Relaxed structures: CsPbBr3

A uniaxial stress strained CsPbBr3 along [010]. Positive strain is tensile. Indices refer to the conventional cell of the ordered crystal (Amm2). On the tetragonal axes of the simpler crystal in which Cs and Pb aren't told apart, [010] is of the type <110>. The atoms and the rest of the lattice relaxed, so that the only stress is the imposed one.

CsPbBr3 (Amm2), -1.2% uniaxial strain along [010], relaxed in PBEsol (VASP):
{"group": "Amm2", "cell": {"a": 5.969, "b": 11.339, "c": 11.5}, "sites": [["Br", "2a", 0, 0, 0.3092], ["Br", "2a", 0, 0, 0.6702], ["Br", "4d", 0, 0.1842, 0.9929], ["Br", "4e", 0.5, 0.2492, 0.2428], ["Cs", "2b", 0.5, 0, 0.0012], ["Cs", "2b", 0.5, 0, 0.4907], ["Pb", "4d", 0, 0.249, 0.7428]]}

CsPbBr3 (Amm2), +1.2% uniaxial strain along [010], relaxed in PBEsol (VASP):
{"group": "Amm2", "cell": {"a": 5.938, "b": 11.614, "c": 11.46}, "sites": [["Br", "2a", 0, 0, 0.3003], ["Br", "2a", 0, 0, 0.6784], ["Br", "4d", 0, 0.1855, 0.9925], ["Br", "4e", 0.5, 0.2478, 0.2424], ["Cs", "2b", 0.5, 0, 0.0044], ["Cs", "2b", 0.5, 0, 0.4902], ["Pb", "4d", 0, 0.2489, 0.7425]]}

CsPbBr3 (Amm2), +2.4% uniaxial strain along [010], relaxed in PBEsol (VASP):
{"group": "Amm2", "cell": {"a": 5.918, "b": 11.752, "c": 11.469}, "sites": [["Br", "2a", 0, 0, 0.29], ["Br", "2a", 0, 0, 0.6756], ["Br", "4d", 0, 0.1869, 0.9918], ["Br", "4e", 0.5, 0.2441, 0.2432], ["Cs", "2b", 0.5, 0, 0.0239], ["Cs", "2b", 0.5, 0, 0.4853], ["Pb", "4d", 0, 0.247, 0.7415]]}

CsPbBr3 (Amm2), +2.4% uniaxial strain along [010], other dimensions held, relaxed in PBEsol (VASP):
{"group": "Amm2", "cell": {"a": 5.953, "b": 11.752, "c": 11.477}, "sites": [["Br", "2a", 0, 0, 0.2912], ["Br", "2a", 0, 0, 0.6758], ["Br", "4d", 0, 0.1866, 0.9918], ["Br", "4e", 0.5, 0.2444, 0.2427], ["Cs", "2b", 0.5, 0, 0.0228], ["Cs", "2b", 0.5, 0, 0.486], ["Pb", "4d", 0, 0.2472, 0.7416]]}
